Relaxed structures: VMo2PtSe8

In VMo2PtSe8, every Se atom was replaced by S or Te. Each began in the structure of VMo2PtSe8, and the atoms and the lattice relaxed within its symmetry.

VMo2PtS8 (P2/m), spin-polarized, unstable to distortion according to a learned potential, relaxed in rev-vdW-DF2 (VASP):
{"group": "P2/m", "cell": {"a": 5.743, "b": 3.315, "c": 11.259, "beta": 90.32}, "sites": [["Mo", "1a", 0, 0, 0], ["Mo", "1e", 0.5, 0.5, 0], ["Pt", "1h", 0.5, 0.5, 0.5], ["S", "2m", 0.3293, 0, 0.3749], ["S", "2m", 0.3318, 0, 0.8661], ["S", "2n", 0.1634, 0.5, 0.6249], ["S", "2n", 0.1677, 0.5, 0.1349], ["V", "1c", 0, 0, 0.5]]}

VMo2PtS8 (P2/m), held on the lattice of VMo2PtSe8, spin-polarized, relaxed in r2SCAN+rVV10 (VASP):
{"group": "P2/m", "cell": {"a": 5.995, "b": 3.451, "c": 12.23, "beta": 90.23}, "sites": [["Mo", "1a", 0, 0, 0], ["Mo", "1e", 0.5, 0.5, 0], ["Pt", "1h", 0.5, 0.5, 0.5], ["S", "2m", 0.3319, 0, 0.882], ["S", "2m", 0.3343, 0, 0.3916], ["S", "2n", 0.1672, 0.5, 0.6093], ["S", "2n", 0.1679, 0.5, 0.1183], ["V", "1c", 0, 0, 0.5]]}

VMo2PtS8 (P2/m), held on the lattice of VMo2PtSe8, spin-polarized, relaxed in rev-vdW-DF2 (VASP):
{"group": "P2/m", "cell": {"a": 5.97, "b": 3.437, "c": 12.119, "beta": 90.29}, "sites": [["Mo", "1a", 0, 0, 0], ["Mo", "1e", 0.5, 0.5, 0], ["Pt", "1h", 0.5, 0.5, 0.5], ["S", "2m", 0.3307, 0, 0.3892], ["S", "2m", 0.3319, 0, 0.8795], ["S", "2n", 0.1659, 0.5, 0.6119], ["S", "2n", 0.168, 0.5, 0.1209], ["V", "1c", 0, 0, 0.5]]}
